Relaxed structures: Pd4S

One point defect at a time was put into Pd4S: S vacancy; Pd-on-S antisite. The perfect cell has 40 atoms. Its lattice was held, and the atoms relaxed.

A neutral S vacancy in Pd4S (P-421c), 40-atom cell, relaxed in PBEsol:
{"group": "I-4", "cell": {"a": 10.201, "c": 11.089}, "sites": [["Pd", "8g", 0.0715, 0.3632, 0.0732], ["Pd", "8g", 0.0721, 0.8669, 0.5815], ["Pd", "8g", 0.0755, 0.3665, 0.5741], ["Pd", "8g", 0.0807, 0.8696, 0.081], ["Pd", "8g", 0.1065, 0.3403, 0.8191], ["Pd", "8g", 0.1137, 0.3218, 0.3254], ["Pd", "8g", 0.116, 0.8223, 0.8305], ["Pd", "8g", 0.1219, 0.8219, 0.3294], ["S", "2c", 0, 0.5, 0.25], ["S", "4e", 0, 0, 0.2497], ["S", "8g", 0.2463, 0.75, 0.5055]]}

A neutral Pd-on-S antisite in Pd4S (P-421c), 40-atom cell, relaxed in PBEsol:
{"group": "I-4", "cell": {"a": 10.201, "c": 11.089}, "sites": [["Pd", "2d", 0, 0.5, 0.75], ["Pd", "8g", 0.0647, 0.8631, 0.0773], ["Pd", "8g", 0.0705, 0.3546, 0.5698], ["Pd", "8g", 0.0706, 0.3692, 0.0754], ["Pd", "8g", 0.0763, 0.8713, 0.5806], ["Pd", "8g", 0.1097, 0.8148, 0.8302], ["Pd", "8g", 0.1155, 0.3222, 0.3214], ["Pd", "8g", 0.1162, 0.8226, 0.3308], ["Pd", "8g", 0.1299, 0.3108, 0.8343], ["S", "2c", 0, 0.5, 0.25], ["S", "4e", 0, 0, 0.2471], ["S", "8g", 0.2483, 0.2503, 0.0018]]}
